Relaxed structures: ZnSnO3

In ZnSnO3, one Sn atom in 8 was replaced by Sc, Hf or Re. All runs used one cell of 40 atoms, in which the atoms and the lattice relaxed.

ZnSnO3 (R3c), relaxed in r2SCAN+D3(BJ):
{"group": "R3c", "cell": {"a": 5.257, "c": 13.969}, "sites": [["O", "18b", 0.0357, 0.3573, 0.287], ["Sn", "6a", 0, 0, 0.2175], ["Zn", "6a", 0, 0, 0.4997]]}

Sc substituting for Sn in ZnSnO3 (R3c), 1 in 8, relaxed in r2SCAN:
{"group": "R3", "cell": {"a": 10.514, "c": 14.075}, "sites": [["O", "9b", 0.0158, 0.1793, 0.2142], ["O", "9b", 0.0167, 0.3364, 0.7155], ["O", "9b", 0.0168, 0.6791, 0.2125], ["O", "9b", 0.0198, 0.8368, 0.7126], ["O", "9b", 0.155, 0.1482, 0.38], ["O", "9b", 0.1551, 0.0069, 0.8832], ["O", "9b", 0.1617, 0.4821, 0.2134], ["O", "9b", 0.1639, 0.6783, 0.7136], ["Sc", "3a", 0, 0, 0.7794], ["Sn", "3a", 0, 0, 0.2821], ["Sn", "9b", 0.0006, 0.5006, 0.2831], ["Sn", "9b", 0.0015, 0.5003, 0.7829], ["Zn", "3a", 0, 0, 0.4988], ["Zn", "3a", 0, 0, 0.9885], ["Zn", "9b", 0.0054, 0.502, 0.4974], ["Zn", "9b", 0.1656, 0.8318, 0.3335]]}

Sc substituting for Sn in ZnSnO3 (R3c), 1 in 8, relaxed in PBEsol:
{"group": "R3", "cell": {"a": 10.526, "c": 14.056}, "sites": [["O", "9b", 0.0154, 0.1805, 0.2148], ["O", "9b", 0.0161, 0.6802, 0.2131], ["O", "9b", 0.0163, 0.335, 0.716], ["O", "9b", 0.0197, 0.8369, 0.7129], ["O", "9b", 0.1536, 0.1488, 0.3806], ["O", "9b", 0.1541, 0.0064, 0.883], ["O", "9b", 0.1633, 0.4823, 0.214], ["O", "9b", 0.1655, 0.6796, 0.7142], ["Sc", "3a", 0, 0, 0.7792], ["Sn", "3a", 0, 0, 0.2813], ["Sn", "9b", 0.0007, 0.5006, 0.2824], ["Sn", "9b", 0.0015, 0.5005, 0.7822], ["Zn", "3a", 0, 0, 0.498], ["Zn", "3a", 0, 0, 0.9885], ["Zn", "9b", 0.0059, 0.502, 0.4967], ["Zn", "9b", 0.1657, 0.8313, 0.3327]]}

Sc substituting for Sn in ZnSnO3 (R3c), 1 in 8, relaxed in r2SCAN+D3(BJ):
{"group": "R3", "cell": {"a": 10.488, "c": 14.02}, "sites": [["O", "9b", 0.0157, 0.1795, 0.2143], ["O", "9b", 0.0166, 0.3362, 0.7155], ["O", "9b", 0.0167, 0.6793, 0.2126], ["O", "9b", 0.0198, 0.8366, 0.7128], ["O", "9b", 0.1548, 0.1483, 0.3801], ["O", "9b", 0.1549, 0.0066, 0.8833], ["O", "9b", 0.1619, 0.4821, 0.2136], ["O", "9b", 0.1643, 0.6785, 0.7138], ["Sc", "3a", 0, 0, 0.7793], ["Sn", "3a", 0, 0, 0.2819], ["Sn", "9b", 0.0006, 0.5006, 0.2829], ["Sn", "9b", 0.0014, 0.5003, 0.7828], ["Zn", "3a", 0, 0, 0.4986], ["Zn", "3a", 0, 0, 0.9885], ["Zn", "9b", 0.0053, 0.502, 0.4971], ["Zn", "9b", 0.1657, 0.8318, 0.3333]]}

Hf substituting for Sn in ZnSnO3 (R3c), 1 in 8, relaxed in r2SCAN:
{"group": "R3", "cell": {"a": 10.542, "c": 14.067}, "sites": [["Hf", "3a", 0, 0, 0.7815], ["O", "9b", 0.0158, 0.6769, 0.2114], ["O", "9b", 0.0171, 0.8403, 0.7099], ["O", "9b", 0.0187, 0.339, 0.7144], ["O", "9b", 0.0192, 0.1791, 0.2139], ["O", "9b", 0.1552, 0.1489, 0.3796], ["O", "9b", 0.1566, 0.0077, 0.88], ["O", "9b", 0.1602, 0.4817, 0.2128], ["O", "9b", 0.1608, 0.6779, 0.7129], ["Sn", "3a", 0, 0, 0.2835], ["Sn", "9b", 0.0001, 0.5005, 0.7828], ["Sn", "9b", 0.1663, 0.8327, 0.6164], ["Zn", "3a", 0, 0, 0.0005], ["Zn", "3a", 0, 0, 0.5016], ["Zn", "9b", 0.0008, 0.4997, 0], ["Zn", "9b", 0.1651, 0.3338, 0.835]]}

Hf substituting for Sn in ZnSnO3 (R3c), 1 in 8, relaxed in PBEsol:
{"group": "R3", "cell": {"a": 10.553, "c": 14.054}, "sites": [["Hf", "3a", 0, 0, 0.7811], ["O", "9b", 0.0151, 0.6779, 0.2119], ["O", "9b", 0.0167, 0.8401, 0.7101], ["O", "9b", 0.0186, 0.3375, 0.7151], ["O", "9b", 0.0187, 0.1803, 0.2146], ["O", "9b", 0.154, 0.1495, 0.3802], ["O", "9b", 0.1556, 0.0071, 0.88], ["O", "9b", 0.1616, 0.4819, 0.2133], ["O", "9b", 0.1623, 0.6791, 0.7134], ["Sn", "3a", 0, 0, 0.2829], ["Sn", "9b", 0.0001, 0.5006, 0.7822], ["Sn", "9b", 0.1661, 0.8327, 0.6158], ["Zn", "3a", 0, 0, 0.5008], ["Zn", "3a", 0, 0, 0.9994], ["Zn", "9b", 0.0001, 0.4978, 0.5008], ["Zn", "9b", 0.0005, 0.4995, 0.9993]]}

Hf substituting for Sn in ZnSnO3 (R3c), 1 in 8, relaxed in r2SCAN+D3(BJ):
{"group": "R3", "cell": {"a": 10.517, "c": 14.014}, "sites": [["Hf", "3a", 0, 0, 0.7813], ["O", "9b", 0.0158, 0.6772, 0.2116], ["O", "9b", 0.0171, 0.84, 0.7102], ["O", "9b", 0.0186, 0.3387, 0.7145], ["O", "9b", 0.0191, 0.1792, 0.214], ["O", "9b", 0.155, 0.1489, 0.3797], ["O", "9b", 0.1563, 0.0073, 0.8802], ["O", "9b", 0.1605, 0.4818, 0.2129], ["O", "9b", 0.161, 0.6781, 0.713], ["Sn", "3a", 0, 0, 0.2833], ["Sn", "9b", 0, 0.5004, 0.7827], ["Sn", "9b", 0.1663, 0.8328, 0.6162], ["Zn", "3a", 0, 0, 0.0002], ["Zn", "3a", 0, 0, 0.5012], ["Zn", "9b", 0.0009, 0.4997, 0.9997], ["Zn", "9b", 0.1651, 0.3338, 0.8347]]}

Re substituting for Sn in ZnSnO3 (R3c), 1 in 8, spin-polarized, relaxed in r2SCAN:
{"group": "R3", "cell": {"a": 10.53, "c": 13.991}, "sites": [["O", "9b", 0.0173, 0.6783, 0.2128], ["O", "9b", 0.0175, 0.1782, 0.2126], ["O", "9b", 0.0177, 0.8433, 0.7131], ["O", "9b", 0.0184, 0.3402, 0.7125], ["O", "9b", 0.1549, 0.1496, 0.3797], ["O", "9b", 0.155, 0.0076, 0.8779], ["O", "9b", 0.1604, 0.6785, 0.7122], ["O", "9b", 0.1608, 0.4817, 0.2129], ["Re", "3a", 0, 0, 0.7857], ["Sn", "3a", 0, 0, 0.2828], ["Sn", "9b", 0.0002, 0.5004, 0.7826], ["Sn", "9b", 0.0012, 0.5009, 0.2827], ["Zn", "3a", 0, 0, 0.0006], ["Zn", "3a", 0, 0, 0.5016], ["Zn", "9b", 0.0008, 0.5, 0.5004], ["Zn", "9b", 0.1674, 0.335, 0.3349]]}

Re substituting for Sn in ZnSnO3 (R3c), 1 in 8, spin-polarized, relaxed in PBEsol:
{"group": "R3", "cell": {"a": 10.546, "c": 13.981}, "sites": [["O", "9b", 0.0162, 0.6791, 0.2133], ["O", "9b", 0.0168, 0.8447, 0.7135], ["O", "9b", 0.0175, 0.1796, 0.2134], ["O", "9b", 0.0184, 0.3389, 0.7132], ["O", "9b", 0.1528, 0.0061, 0.8776], ["O", "9b", 0.1536, 0.1506, 0.3804], ["O", "9b", 0.162, 0.6801, 0.7128], ["O", "9b", 0.1626, 0.4817, 0.2136], ["Re", "3a", 0, 0, 0.7853], ["Sn", "3a", 0, 0, 0.2824], ["Sn", "9b", 0.0001, 0.5006, 0.7819], ["Sn", "9b", 0.0011, 0.5007, 0.2818], ["Zn", "3a", 0, 0, 0.0004], ["Zn", "3a", 0, 0, 0.5011], ["Zn", "9b", 0.0004, 0.4991, 0.4997], ["Zn", "9b", 0.1675, 0.3356, 0.3339]]}

Re substituting for Sn in ZnSnO3 (R3c), 1 in 8, spin-polarized, relaxed in r2SCAN+D3(BJ):
{"group": "R3", "cell": {"a": 10.505, "c": 13.937}, "sites": [["O", "9b", 0.0172, 0.6785, 0.2129], ["O", "9b", 0.0175, 0.1783, 0.2128], ["O", "9b", 0.0177, 0.843, 0.7132], ["O", "9b", 0.0183, 0.34, 0.7127], ["O", "9b", 0.1547, 0.1497, 0.3799], ["O", "9b", 0.155, 0.0074, 0.8781], ["O", "9b", 0.1606, 0.6787, 0.7123], ["O", "9b", 0.161, 0.4817, 0.213], ["Re", "3a", 0, 0, 0.7856], ["Sn", "3a", 0, 0, 0.2827], ["Sn", "9b", 0.0002, 0.5004, 0.7825], ["Sn", "9b", 0.0012, 0.5009, 0.2826], ["Zn", "3a", 0, 0, 0.0004], ["Zn", "3a", 0, 0, 0.5014], ["Zn", "9b", 0.0007, 0.4999, 0.5002], ["Zn", "9b", 0.1674, 0.335, 0.3347]]}
